Computed properties of CdMn5Te6 (C2/m)

The starting structure is that of MnTe (P6_3/mmc), with 1/6 of the Mn replaced by Cd in one ordered arrangement.

Method
PBE: plane-wave DFT (GPAW), gave the structure
MACE-MPA-0: machine-learned potential, relaxed for itself
LAK: meta-GGA DFT (VASP), at the PBE geometry
LDA: plane-wave DFT (VASP), at the PBE geometry

Computing times, on virtual CPUs of a shared server
Method | k-points | One run
PBE (GPAW) | 7×7×3 | 5.5 min on 8 CPUs
LDA (VASP) | 7×7×3 | not given
LAK (VASP) | 7×7×3 | not given
MACE-MPA-0 | n/a | under 1 s on 1 CPU
One run is the wall time to compute the 12-atom cell from scratch, at fixed geometry with those k-points, plus any analysis of its bands, orbitals and charges, which differs between methods.

The density of states is a broadened average over interpolated bands, and can be 20% or more from the value at the Fermi level itself. The formation energy's elemental references include antiferromagnetic fcc Mn. The spins were started parallel, and another order may lie lower.

Structure
The crystal is monoclinic (C2/m). Its primitive cell in POSCAR format:
CdMn5Te6
1.0
0 -4.1717 0
-6.9016 2.0858 -0.4741
1.7621 0 -9.8441
Mn Cd Te
5 1 6
Direct
0.1608 0.3217 0.8088
0.6702 0.3404 0.3355
0.8392 0.6783 0.1912
0.3298 0.6596 0.6645
0.5 0 0.5
0 0 0
0.2046 0.4093 0.1497
0.7954 0.5907 0.8503
0.8598 0.7196 0.4809
0.4763 0.9527 0.2191
0.5237 0.0473 0.7809
0.1402 0.2804 0.5191

Properties
Property | Method and value
Formation energy (eV/atom) | PBE gives −0.058, MACE-MPA-0 gives −0.156
Spin moment per atom (μB) | PBE gives 1.67, LAK gives 1.94, LDA gives 1.59
Volume per atom (Å³) | PBE gives 23.91, MACE-MPA-0 gives 25.35
Bulk modulus (GPa) | MACE-MPA-0 gives 42
Density of states within 0.4 eV of E_F (states/eV per atom) | PBE gives 0.68, LAK gives 0.43, LDA gives 0.88

It has no band gap in PBE, and the states at the Fermi level are mainly Mn d and Te p.

Stability
At 0 K, MACE-MPA-0 finds no imaginary vibration in a supercell of 24 atoms.